Relaxed structures: In4Al2P3Sb3

In In4Al2P3Sb3, every P atom was replaced by N or As. Each began in the structure of In4Al2P3Sb3, and the atoms and the lattice relaxed within its symmetry.

In4Al2P3Sb3 (P3m1), relaxed in AM05 (VASP):
{"group": "P3m1", "cell": {"a": 4.307, "c": 21.124}, "sites": [["Al", "1a", 0, 0, 0.5079], ["Al", "1b", "1/3", "2/3", 0.6782], ["In", "1a", 0, 0, 0.9849], ["In", "1b", "1/3", "2/3", 0.1731], ["In", "1c", "2/3", "1/3", 0.3304], ["In", "1c", "2/3", "1/3", 0.8269], ["P", "1b", "1/3", "2/3", 0.2932], ["P", "1b", "1/3", "2/3", 0.7901], ["P", "1c", "2/3", "1/3", 0.9481], ["Sb", "1a", 0, 0, 0.1185], ["Sb", "1a", 0, 0, 0.6343], ["Sb", "1c", "2/3", "1/3", 0.4644]]}

In4Al2P3Sb3 (P3m1), relaxed in vdW-DF2 (VASP):
{"group": "P3m1", "cell": {"a": 4.467, "c": 21.887}, "sites": [["Al", "1a", 0, 0, 0.5092], ["Al", "1b", "1/3", "2/3", 0.6775], ["In", "1a", 0, 0, 0.9836], ["In", "1b", "1/3", "2/3", 0.1737], ["In", "1c", "2/3", "1/3", 0.3324], ["In", "1c", "2/3", "1/3", 0.8254], ["P", "1b", "1/3", "2/3", 0.2941], ["P", "1b", "1/3", "2/3", 0.7873], ["P", "1c", "2/3", "1/3", 0.9465], ["Sb", "1a", 0, 0, 0.1184], ["Sb", "1a", 0, 0, 0.6348], ["Sb", "1c", "2/3", "1/3", 0.4671]]}

In4Al2P3Sb3 (P3m1), relaxed in HISS (our DFT code):
{"group": "P3m1", "cell": {"a": 4.285, "c": 21.006}, "sites": [["Al", "1a", 0, 0, 0.5076], ["Al", "1b", "1/3", "2/3", 0.6779], ["In", "1a", 0, 0, 0.9857], ["In", "1b", "1/3", "2/3", 0.1725], ["In", "1c", "2/3", "1/3", 0.3304], ["In", "1c", "2/3", "1/3", 0.8273], ["P", "1b", "1/3", "2/3", 0.293], ["P", "1b", "1/3", "2/3", 0.79], ["P", "1c", "2/3", "1/3", 0.9484], ["Sb", "1a", 0, 0, 0.1189], ["Sb", "1a", 0, 0, 0.634], ["Sb", "1c", "2/3", "1/3", 0.4643]]}

In4Al2N3Sb3 (P3m1), relaxed in r2SCAN (our DFT code):
{"group": "P3m1", "cell": {"a": 3.931, "c": 20.197}, "sites": [["Al", "1a", 0, 0, 0.5165], ["Al", "1b", "1/3", "2/3", 0.7084], ["In", "1a", 0, 0, 0.9612], ["In", "1b", "1/3", "2/3", 0.1831], ["In", "1c", "2/3", "1/3", 0.3161], ["In", "1c", "2/3", "1/3", 0.8289], ["N", "1b", "1/3", "2/3", 0.2889], ["N", "1b", "1/3", "2/3", 0.8001], ["N", "1c", "2/3", "1/3", 0.9361], ["Sb", "1a", 0, 0, 0.1058], ["Sb", "1a", 0, 0, 0.6469], ["Sb", "1c", "2/3", "1/3", 0.458]]}

In4Al2N3Sb3 (P3m1), relaxed in PBEsol (our DFT code):
{"group": "P3m1", "cell": {"a": 3.892, "c": 20.283}, "sites": [["Al", "1a", 0, 0, 0.5171], ["Al", "1b", "1/3", "2/3", 0.7096], ["In", "1a", 0, 0, 0.9606], ["In", "1b", "1/3", "2/3", 0.1838], ["In", "1c", "2/3", "1/3", 0.3154], ["In", "1c", "2/3", "1/3", 0.8291], ["N", "1b", "1/3", "2/3", 0.2889], ["N", "1b", "1/3", "2/3", 0.8011], ["N", "1c", "2/3", "1/3", 0.9363], ["Sb", "1a", 0, 0, 0.1047], ["Sb", "1a", 0, 0, 0.6468], ["Sb", "1c", "2/3", "1/3", 0.4566]]}

In4Al2N3Sb3 (P3m1), relaxed in vdW-DF2 (VASP):
{"group": "P3m1", "cell": {"a": 4.096, "c": 20.915}, "sites": [["Al", "1a", 0, 0, 0.517], ["Al", "1b", "1/3", "2/3", 0.7056], ["In", "1a", 0, 0, 0.9597], ["In", "1b", "1/3", "2/3", 0.1852], ["In", "1c", "2/3", "1/3", 0.3195], ["In", "1c", "2/3", "1/3", 0.8272], ["N", "1b", "1/3", "2/3", 0.2904], ["N", "1b", "1/3", "2/3", 0.7952], ["N", "1c", "2/3", "1/3", 0.934], ["Sb", "1a", 0, 0, 0.1071], ["Sb", "1a", 0, 0, 0.647], ["Sb", "1c", "2/3", "1/3", 0.4621]]}

In4Al2N3Sb3 (P3m1), relaxed in HISS (our DFT code):
{"group": "P3m1", "cell": {"a": 3.91, "c": 19.869}, "sites": [["Al", "1a", 0, 0, 0.5153], ["Al", "1b", "1/3", "2/3", 0.7081], ["In", "1a", 0, 0, 0.9641], ["In", "1b", "1/3", "2/3", 0.1808], ["In", "1c", "2/3", "1/3", 0.316], ["In", "1c", "2/3", "1/3", 0.8295], ["N", "1b", "1/3", "2/3", 0.2875], ["N", "1b", "1/3", "2/3", 0.801], ["N", "1c", "2/3", "1/3", 0.9369], ["Sb", "1a", 0, 0, 0.1065], ["Sb", "1a", 0, 0, 0.6469], ["Sb", "1c", "2/3", "1/3", 0.4574]]}

In4Al2As3Sb3 (P3m1), relaxed in r2SCAN (our DFT code):
{"group": "P3m1", "cell": {"a": 4.389, "c": 21.502}, "sites": [["Al", "1a", 0, 0, 0.5071], ["Al", "1b", "1/3", "2/3", 0.6726], ["As", "1b", "1/3", "2/3", 0.2945], ["As", "1b", "1/3", "2/3", 0.7868], ["As", "1c", "2/3", "1/3", 0.9494], ["In", "1a", 0, 0, 0.9888], ["In", "1b", "1/3", "2/3", 0.172], ["In", "1c", "2/3", "1/3", 0.3342], ["In", "1c", "2/3", "1/3", 0.8262], ["Sb", "1a", 0, 0, 0.1205], ["Sb", "1a", 0, 0, 0.6315], ["Sb", "1c", "2/3", "1/3", 0.4664]]}

In4Al2As3Sb3 (P3m1), relaxed in PBEsol (our DFT code):
{"group": "P3m1", "cell": {"a": 4.373, "c": 21.413}, "sites": [["Al", "1a", 0, 0, 0.5069], ["Al", "1b", "1/3", "2/3", 0.6725], ["As", "1b", "1/3", "2/3", 0.2945], ["As", "1b", "1/3", "2/3", 0.7871], ["As", "1c", "2/3", "1/3", 0.9496], ["In", "1a", 0, 0, 0.9889], ["In", "1b", "1/3", "2/3", 0.172], ["In", "1c", "2/3", "1/3", 0.3341], ["In", "1c", "2/3", "1/3", 0.8263], ["Sb", "1a", 0, 0, 0.1204], ["Sb", "1a", 0, 0, 0.6315], ["Sb", "1c", "2/3", "1/3", 0.4661]]}

In4Al2As3Sb3 (P3m1), relaxed in AM05 (VASP):
{"group": "P3m1", "cell": {"a": 4.386, "c": 21.477}, "sites": [["Al", "1a", 0, 0, 0.5069], ["Al", "1b", "1/3", "2/3", 0.6727], ["As", "1b", "1/3", "2/3", 0.2943], ["As", "1b", "1/3", "2/3", 0.7872], ["As", "1c", "2/3", "1/3", 0.9497], ["In", "1a", 0, 0, 0.989], ["In", "1b", "1/3", "2/3", 0.1719], ["In", "1c", "2/3", "1/3", 0.334], ["In", "1c", "2/3", "1/3", 0.8264], ["Sb", "1a", 0, 0, 0.1206], ["Sb", "1a", 0, 0, 0.6315], ["Sb", "1c", "2/3", "1/3", 0.4659]]}

In4Al2As3Sb3 (P3m1), relaxed in vdW-DF2 (VASP):
{"group": "P3m1", "cell": {"a": 4.56, "c": 22.345}, "sites": [["Al", "1a", 0, 0, 0.508], ["Al", "1b", "1/3", "2/3", 0.6715], ["As", "1b", "1/3", "2/3", 0.2951], ["As", "1b", "1/3", "2/3", 0.7846], ["As", "1c", "2/3", "1/3", 0.9485], ["In", "1a", 0, 0, 0.9886], ["In", "1b", "1/3", "2/3", 0.1722], ["In", "1c", "2/3", "1/3", 0.3359], ["In", "1c", "2/3", "1/3", 0.825], ["Sb", "1a", 0, 0, 0.1208], ["Sb", "1a", 0, 0, 0.6315], ["Sb", "1c", "2/3", "1/3", 0.4683]]}

In4Al2As3Sb3 (P3m1), relaxed in HISS (our DFT code):
{"group": "P3m1", "cell": {"a": 4.359, "c": 21.339}, "sites": [["Al", "1a", 0, 0, 0.5066], ["Al", "1b", "1/3", "2/3", 0.6726], ["As", "1b", "1/3", "2/3", 0.294], ["As", "1b", "1/3", "2/3", 0.7874], ["As", "1c", "2/3", "1/3", 0.95], ["In", "1a", 0, 0, 0.9895], ["In", "1b", "1/3", "2/3", 0.1713], ["In", "1c", "2/3", "1/3", 0.3337], ["In", "1c", "2/3", "1/3", 0.8269], ["Sb", "1a", 0, 0, 0.1209], ["Sb", "1a", 0, 0, 0.6313], ["Sb", "1c", "2/3", "1/3", 0.4657]]}

In4Al2As3Sb3 (P3m1), held on the lattice of In4Al2P3Sb3, relaxed in r2SCAN (our DFT code):
{"group": "P3m1", "cell": {"a": 4.316, "c": 21.162}, "sites": [["Al", "1a", 0, 0, 0.5069], ["Al", "1b", "1/3", "2/3", 0.6724], ["As", "1b", "1/3", "2/3", 0.2947], ["As", "1b", "1/3", "2/3", 0.7869], ["As", "1c", "2/3", "1/3", 0.9495], ["In", "1a", 0, 0, 0.9889], ["In", "1b", "1/3", "2/3", 0.1722], ["In", "1c", "2/3", "1/3", 0.3343], ["In", "1c", "2/3", "1/3", 0.8263], ["Sb", "1a", 0, 0, 0.1202], ["Sb", "1a", 0, 0, 0.6314], ["Sb", "1c", "2/3", "1/3", 0.4663]]}

In4Al2As3Sb3 (P3m1), held on the lattice of In4Al2P3Sb3, relaxed in PBEsol (our DFT code):
{"group": "P3m1", "cell": {"a": 4.296, "c": 21.07}, "sites": [["Al", "1a", 0, 0, 0.5068], ["Al", "1b", "1/3", "2/3", 0.6724], ["As", "1b", "1/3", "2/3", 0.2949], ["As", "1b", "1/3", "2/3", 0.7872], ["As", "1c", "2/3", "1/3", 0.9496], ["In", "1a", 0, 0, 0.9887], ["In", "1b", "1/3", "2/3", 0.1724], ["In", "1c", "2/3", "1/3", 0.3343], ["In", "1c", "2/3", "1/3", 0.8263], ["Sb", "1a", 0, 0, 0.12], ["Sb", "1a", 0, 0, 0.6314], ["Sb", "1c", "2/3", "1/3", 0.4661]]}

In4Al2As3Sb3 (P3m1), held on the lattice of In4Al2P3Sb3, relaxed in vdW-DF2 (VASP):
{"group": "P3m1", "cell": {"a": 4.467, "c": 21.887}, "sites": [["Al", "1a", 0, 0, 0.5077], ["Al", "1b", "1/3", "2/3", 0.6713], ["As", "1b", "1/3", "2/3", 0.2954], ["As", "1b", "1/3", "2/3", 0.7849], ["As", "1c", "2/3", "1/3", 0.9487], ["In", "1a", 0, 0, 0.9886], ["In", "1b", "1/3", "2/3", 0.1724], ["In", "1c", "2/3", "1/3", 0.3359], ["In", "1c", "2/3", "1/3", 0.8251], ["Sb", "1a", 0, 0, 0.1204], ["Sb", "1a", 0, 0, 0.6314], ["Sb", "1c", "2/3", "1/3", 0.4681]]}

In4Al2As3Sb3 (P3m1), held on the lattice of In4Al2P3Sb3, relaxed in HISS (our DFT code):
{"group": "P3m1", "cell": {"a": 4.284, "c": 21.008}, "sites": [["Al", "1a", 0, 0, 0.5066], ["Al", "1b", "1/3", "2/3", 0.6725], ["As", "1b", "1/3", "2/3", 0.2944], ["As", "1b", "1/3", "2/3", 0.7874], ["As", "1c", "2/3", "1/3", 0.9499], ["In", "1a", 0, 0, 0.9894], ["In", "1b", "1/3", "2/3", 0.1717], ["In", "1c", "2/3", "1/3", 0.3339], ["In", "1c", "2/3", "1/3", 0.8268], ["Sb", "1a", 0, 0, 0.1204], ["Sb", "1a", 0, 0, 0.6312], ["Sb", "1c", "2/3", "1/3", 0.4657]]}
